Relaxed structures: Co3Al4

Films of Co3Al4 with (001) faces were cut to different thicknesses. Each has the bulk's composition, and bare surfaces. The in-plane lattice was held at the bulk's, and all atoms relaxed.

The (001) surface of Co3Al4 (C2/m), 4.5 Å film, relaxed in PBEsol (VASP):
7
Lattice="3.8648 0 0 -1.9324 5.5335 0 0 0 16.0184" pbc="T T F"
Co 1.932 1.97 6.539
Al 0 3.332 6.797
Al 0 0.571 7.13
Co 1.932 3.924 8.009
Al 1.932 1.743 8.889
Al 0 4.516 9.221
Co 0 0.344 9.48

The (001) surface of Co3Al4 (C2/m), 9.0 Å film, relaxed in PBEsol (VASP):
14
Lattice="3.8648 0 0 -1.9324 5.5335 0 0 0 20.5221" pbc="T T F"
Co 1.932 1.981 6.555
Al 0 3.403 6.639
Al 0 0.593 7.14
Co 1.932 3.897 7.896
Al 1.932 1.738 8.912
Al 0 4.312 9.223
Co 0 0.243 9.556
Co 1.932 0.462 10.966
Al 0 1.925 11.299
Al 1.932 4.499 11.61
Co 1.932 2.341 12.626
Al 1.932 0.111 13.382
Al 0 2.834 13.883
Co 1.932 4.256 13.967

The (001) surface of Co3Al4 (C2/m), 13.5 Å film, relaxed in PBEsol (VASP):
21
Lattice="3.8648 0 0 -1.9324 5.5335 0 0 0 25.0257" pbc="T T F"
Co 1.932 2.017 6.565
Al 0 3.44 6.634
Al 0 0.628 7.142
Co 1.932 3.928 7.897
Al 1.932 1.757 8.918
Al 0 4.353 9.221
Co 0 0.271 9.559
Co 1.932 0.481 11.001
Al 0 2.025 11.187
Al 1.932 4.516 11.6
Co 1.932 2.314 12.513
Al 1.932 0.111 13.426
Al 0 2.603 13.839
Co 1.932 4.147 14.025
Co 0 4.357 15.467
Al 0 0.275 15.805
Al 1.932 2.871 16.108
Co 1.932 0.7 17.128
Al 0 4 17.884
Al 0 1.188 18.392
Co 1.932 2.611 18.46
